Relaxed structures: Mn5FeGe3

In Mn5FeGe3, one Mn atom in 20 (11-fold site) was replaced by Co, Cu or Mo. All runs used one cell of 36 atoms, in which the atoms and the lattice relaxed.

Mn5FeGe3 (P63/mcm), spin-polarized, relaxed in PBEsol:
{"group": "P6_3/mcm", "cell": {"a": 7.131, "c": 4.956}, "sites": [["Fe", "2b", 0, 0, 0], ["Ge", "6g", 0, 0.3616, 0.75], ["Mn", "4d", "1/3", "2/3", 0], ["Mn", "6g", 0, 0.3017, 0.25]]}

Mn5FeGe3 (P63/mcm), spin-polarized, relaxed in r2SCAN (doubtful):
{"group": "P6_3/mcm", "cell": {"a": 7.359, "c": 5.266}, "sites": [["Fe", "2b", 0, 0, 0], ["Ge", "6g", 0, 0.3474, 0.75], ["Mn", "4d", "1/3", "2/3", 0], ["Mn", "6g", 0, 0.3146, 0.25]]}

Co substituting for Mn (11-fold site) in Mn5FeGe3 (P63/mcm), 1 in 20, spin-polarized, relaxed in PBEsol:
{"group": "Amm2", "cell": {"a": 9.899, "b": 12.344, "c": 7.102}, "sites": [["Co", "2b", 0.5, 0, 0.3162], ["Fe", "4c", 0.1259, 0, 0.0005], ["Fe", "4c", 0.3758, 0, 0.0031], ["Ge", "2a", 0, 0, 0.6388], ["Ge", "2b", 0.5, 0, 0.64], ["Ge", "4c", 0.2542, 0, 0.358], ["Ge", "4d", 0, 0.1816, 0.1823], ["Ge", "4e", 0.5, 0.1729, 0.1788], ["Ge", "8f", 0.2499, 0.1804, 0.8188], ["Mn", "2a", 0, 0, 0.3012], ["Mn", "4c", 0.2518, 0, 0.6976], ["Mn", "4d", 0, 0.1507, 0.8507], ["Mn", "4e", 0.5, 0.154, 0.8428], ["Mn", "8f", 0.1254, 0.1658, 0.4997], ["Mn", "8f", 0.2473, 0.1526, 0.1503], ["Mn", "8f", 0.3751, 0.1675, 0.5003]]}

Co substituting for Mn (11-fold site) in Mn5FeGe3 (P63/mcm), 1 in 20, spin-polarized, relaxed in r2SCAN (doubtful):
{"group": "Amm2", "cell": {"a": 10.542, "b": 12.638, "c": 7.375}, "sites": [["Co", "2a", 0, 0, 0.2988], ["Fe", "4c", 0.1237, 0, 0.0018], ["Fe", "4c", 0.3752, 0, 0.0022], ["Ge", "2a", 0, 0, 0.633], ["Ge", "2b", 0.5, 0, 0.6463], ["Ge", "4c", 0.2438, 0, 0.3608], ["Ge", "4d", 0, 0.1728, 0.1742], ["Ge", "4e", 0.5, 0.1761, 0.176], ["Ge", "8f", 0.2509, 0.1769, 0.8246], ["Mn", "2b", 0.5, 0, 0.3111], ["Mn", "4c", 0.2555, 0, 0.6968], ["Mn", "4d", 0, 0.1543, 0.84], ["Mn", "4e", 0.5, 0.154, 0.8452], ["Mn", "8f", 0.1247, 0.1664, 0.4983], ["Mn", "8f", 0.251, 0.153, 0.1555], ["Mn", "8f", 0.3744, 0.1668, 0.5008]]}

Cu substituting for Mn (11-fold site) in Mn5FeGe3 (P63/mcm), 1 in 20, spin-polarized, relaxed in PBEsol:
{"group": "Amm2", "cell": {"a": 9.948, "b": 12.399, "c": 7.086}, "sites": [["Cu", "2b", 0.5, 0, 0.3144], ["Fe", "4c", 0.1252, 0, 0.9994], ["Fe", "4c", 0.3749, 0, 0.0037], ["Ge", "2a", 0, 0, 0.6405], ["Ge", "2b", 0.5, 0, 0.6449], ["Ge", "4c", 0.2457, 0, 0.3582], ["Ge", "4d", 0, 0.1812, 0.1825], ["Ge", "4e", 0.5, 0.1764, 0.178], ["Ge", "8f", 0.2495, 0.1807, 0.8179], ["Mn", "2a", 0, 0, 0.3017], ["Mn", "4c", 0.2533, 0, 0.6979], ["Mn", "4d", 0, 0.151, 0.8504], ["Mn", "4e", 0.5, 0.1536, 0.8447], ["Mn", "8f", 0.1245, 0.1665, 0.5001], ["Mn", "8f", 0.2482, 0.152, 0.1505], ["Mn", "8f", 0.3739, 0.1662, 0.4987]]}

Cu substituting for Mn (11-fold site) in Mn5FeGe3 (P63/mcm), 1 in 20, spin-polarized, relaxed in r2SCAN (doubtful):
{"group": "Amm2", "cell": {"a": 10.584, "b": 12.683, "c": 7.34}, "sites": [["Cu", "2b", 0.5, 0, 0.3191], ["Fe", "4c", 0.1266, 0, 0.998], ["Fe", "4c", 0.3778, 0, 0.0059], ["Ge", "2a", 0, 0, 0.6374], ["Ge", "2b", 0.5, 0, 0.6493], ["Ge", "4c", 0.2458, 0, 0.3586], ["Ge", "4d", 0, 0.1792, 0.1783], ["Ge", "4e", 0.5, 0.1702, 0.1742], ["Ge", "8f", 0.2494, 0.1778, 0.822], ["Mn", "2a", 0, 0, 0.2982], ["Mn", "4c", 0.2557, 0, 0.6995], ["Mn", "4d", 0, 0.1511, 0.8468], ["Mn", "4e", 0.5, 0.1576, 0.8408], ["Mn", "8f", 0.125, 0.1672, 0.4991], ["Mn", "8f", 0.2471, 0.1532, 0.1524], ["Mn", "8f", 0.3739, 0.1656, 0.4995]]}

Mo substituting for Mn (11-fold site) in Mn5FeGe3 (P63/mcm), 1 in 20, spin-polarized, relaxed in PBEsol:
{"group": "Amm2", "cell": {"a": 9.94, "b": 12.398, "c": 7.183}, "sites": [["Fe", "4c", 0.1268, 0, 0.988], ["Fe", "4c", 0.3755, 0, 0.0007], ["Ge", "2a", 0, 0, 0.6467], ["Ge", "2b", 0.5, 0, 0.6375], ["Ge", "4c", 0.2561, 0, 0.3633], ["Ge", "4d", 0, 0.1914, 0.1832], ["Ge", "4e", 0.5, 0.18, 0.18], ["Ge", "8f", 0.2504, 0.181, 0.8194], ["Mn", "2b", 0.5, 0, 0.3024], ["Mn", "4c", 0.2538, 0, 0.6963], ["Mn", "4d", 0, 0.1496, 0.8592], ["Mn", "4e", 0.5, 0.1506, 0.8481], ["Mn", "8f", 0.1268, 0.1653, 0.5007], ["Mn", "8f", 0.247, 0.1499, 0.1501], ["Mn", "8f", 0.3755, 0.1681, 0.5003], ["Mo", "2a", 0, 0, 0.2936]]}

Mo substituting for Mn (11-fold site) in Mn5FeGe3 (P63/mcm), 1 in 20, spin-polarized, relaxed in r2SCAN (doubtful):
{"group": "Amm2", "cell": {"a": 10.584, "b": 12.709, "c": 7.446}, "sites": [["Fe", "4c", 0.1265, 0, 0.9843], ["Fe", "4c", 0.3757, 0, 0.0061], ["Ge", "2a", 0, 0, 0.6415], ["Ge", "2b", 0.5, 0, 0.6421], ["Ge", "4c", 0.2457, 0, 0.3657], ["Ge", "4d", 0, 0.1849, 0.1753], ["Ge", "4e", 0.5, 0.1776, 0.1771], ["Ge", "8f", 0.2515, 0.1786, 0.8233], ["Mn", "2b", 0.5, 0, 0.3097], ["Mn", "4c", 0.2651, 0, 0.6979], ["Mn", "4d", 0, 0.1518, 0.8483], ["Mn", "4e", 0.5, 0.1512, 0.8468], ["Mn", "8f", 0.1255, 0.1663, 0.5015], ["Mn", "8f", 0.2443, 0.15, 0.1534], ["Mn", "8f", 0.3752, 0.1673, 0.4997], ["Mo", "2a", 0, 0, 0.2922]]}
